Orthorhombic Cu3ZnO4 from first principles

Cu3ZnO4 was built from Mg3ZnO4 (Pmm2; itself made from MgO by substitution) by replacing Mg by Cu.

Method
We optimised the atoms and lattice with plane-wave PBEsol in VASP, keeping the symmetry. We then ran LDA+U (GPAW; U = 5.0 eV on Cu 3d) and r2SCAN (VASP) on the result. For comparison we relaxed it with the machine-learned potential SevenNet-l3i5.

Computing times, on virtual CPUs of a shared server
Method | k-points | One run
PBEsol (VASP) | 11×9×6 | not given
LDA+U (GPAW) | 11×9×6 | 3.3 min on 8 CPUs
r2SCAN (VASP) | 11×9×6 | not given
SevenNet-l3i5 | n/a | under 1 s on 1 CPU
One run is the wall time to compute the 8-atom cell from scratch, at fixed geometry with those k-points, plus any analysis of its bands, orbitals and charges, which differs between methods.

The density of states is a broadened average over interpolated bands, and can be 20% or more from the value at the Fermi level itself.

Structure
The crystal is orthorhombic (Pmm2). Its primitive cell in JSON:
{"lattice_angstrom": [[3.7528, 0.0, 0.0], [0.0, 3.9922, 0.0], [0.0, 0.0, 5.7107]], "species": ["O", "O", "O", "O", "Cu", "Cu", "Cu", "Zn"], "fractional": [[0.0, 0.0, 0.303], [0.5, 0.5, 0.2248], [0.5, 0.0, 0.7984], [0.0, 0.5, 0.7243], [0.0, 0.5, 0.3078], [0.5, 0.5, 0.7984], [0.0, 0.0, 0.6829], [0.5, 0.0, 0.1604]]}

Stability
At 0 K, SevenNet-l3i5 finds it unstable, with imaginary vibration in a supercell of 64 atoms (down to 31i cm⁻¹).

Properties
Property | Method and value
Formation energy (eV/atom) | PBEsol gives −0.711, SevenNet-l3i5 gives −0.647
Volume per atom (Å³) | PBEsol gives 10.69, SevenNet-l3i5 gives 11.15
Bulk modulus (GPa) | SevenNet-l3i5 gives 97
Density of states at E_F (states/eV per atom) | PBEsol gives 0.53, LDA+U gives 0.43, r2SCAN gives 0.46

It has no band gap in PBEsol, and the states at the Fermi level are mainly Cu d and O p.